Relaxed structures: InF3

In InF3, every In atom was replaced by Al, Ti, Fe or Ga. Each began in the structure of InF3, and the atoms and the lattice relaxed within its symmetry.

InF3 (R-3c), relaxed in SCAN (VASP):
{"group": "R-3c", "cell": {"a": 5.188, "c": 14.726}, "sites": [["F", "18e", 0, 0.355, 0.25], ["In", "6b", 0, 0, 0]]}

FeF3 (R-3c), spin-polarized, not the ground state, relaxed in PBEsol (Quantum ESPRESSO):
{"group": "R-3c", "cell": {"a": 5.149, "c": 13.425}, "sites": [["F", "18e", 0, 0.3936, 0.25], ["Fe", "6b", 0, 0, 0]]}

GaF3 (R-3c), relaxed in SCAN (VASP):
{"group": "R-3c", "cell": {"a": 4.898, "c": 13.133}, "sites": [["F", "18e", 0, 0.3732, 0.25], ["Ga", "6b", 0, 0, 0]]}

TiF3 (R-3c), held on the lattice of InF3, spin-polarized, relaxed in PBEsol (Quantum ESPRESSO):
{"group": "R-3c", "cell": {"a": 5.409, "c": 14.436}, "sites": [["F", "18e", 0, 0.4997, 0.25], ["Ti", "6b", 0, 0, 0]]}
